Relaxed structures: MgSnSb2

The amount of Cu in MgSnSb2 was varied, by putting it in place of one Mg atom in cells of 28 and 16 atoms. In each cell the atoms and the lattice relaxed.

Cu substituting for Mg in MgSnSb2 (R3m), 14.3% Cu, relaxed in r2SCAN (VASP):
{"group": "R3", "cell": {"a": 12.133, "c": 22.405}, "sites": [["Cu", "3a", 0, 0, 0.004], ["Mg", "9b", 0.0512, 0.8099, 0.6755], ["Mg", "9b", 0.1441, 0.4236, 0.0098], ["Sb", "3a", 0, 0, 0.3692], ["Sb", "3a", 0, 0, 0.8888], ["Sb", "9b", 0.0413, 0.8235, 0.0323], ["Sb", "9b", 0.0455, 0.8072, 0.5454], ["Sb", "9b", 0.143, 0.4299, 0.8796], ["Sb", "9b", 0.1442, 0.4264, 0.3713], ["Sn", "3a", 0, 0, 0.4924], ["Sn", "9b", 0.046, 0.811, 0.1563], ["Sn", "9b", 0.1452, 0.4317, 0.4949]]}

Cu substituting for Mg in MgSnSb2 (R3m), 14.3% Cu, relaxed in PBEsol (VASP):
{"group": "R3", "cell": {"a": 12.111, "c": 22.147}, "sites": [["Cu", "3a", 0, 0, 0.0033], ["Mg", "9b", 0.0507, 0.81, 0.6762], ["Mg", "9b", 0.1457, 0.4223, 0.0111], ["Sb", "3a", 0, 0, 0.3678], ["Sb", "3a", 0, 0, 0.8885], ["Sb", "9b", 0.0392, 0.8239, 0.031], ["Sb", "9b", 0.0451, 0.8067, 0.5456], ["Sb", "9b", 0.1427, 0.43, 0.8804], ["Sb", "9b", 0.143, 0.4251, 0.37], ["Sn", "3a", 0, 0, 0.4926], ["Sn", "9b", 0.0453, 0.8111, 0.1566], ["Sn", "9b", 0.1446, 0.4312, 0.495]]}

Cu substituting for Mg in MgSnSb2 (R3m), 25% Cu, relaxed in r2SCAN (VASP):
{"group": "R3m", "cell": {"a": 9.093, "c": 22.368}, "sites": [["Cu", "3a", 0, 0, 0.0027], ["Mg", "9b", 0.1693, 0.3387, 0.343], ["Sb", "3a", 0, 0, 0.3707], ["Sb", "3a", 0, 0, 0.8856], ["Sb", "9b", 0.0023, 0.5012, 0.8803], ["Sb", "9b", 0.1791, 0.3583, 0.7007], ["Sn", "3a", 0, 0, 0.4938], ["Sn", "9b", 0.0019, 0.501, 0.4918]]}

Cu substituting for Mg in MgSnSb2 (R3m), 25% Cu, relaxed in PBEsol (VASP):
{"group": "R3m", "cell": {"a": 9.07, "c": 22.097}, "sites": [["Cu", "3a", 0, 0, 0.0005], ["Mg", "9b", 0.1708, 0.3417, 0.3449], ["Sb", "3a", 0, 0, 0.3686], ["Sb", "3a", 0, 0, 0.8844], ["Sb", "9b", 0.0016, 0.5008, 0.8814], ["Sb", "9b", 0.1812, 0.3623, 0.6993], ["Sn", "3a", 0, 0, 0.4937], ["Sn", "9b", 0.1667, 0.3334, 0.8253]]}
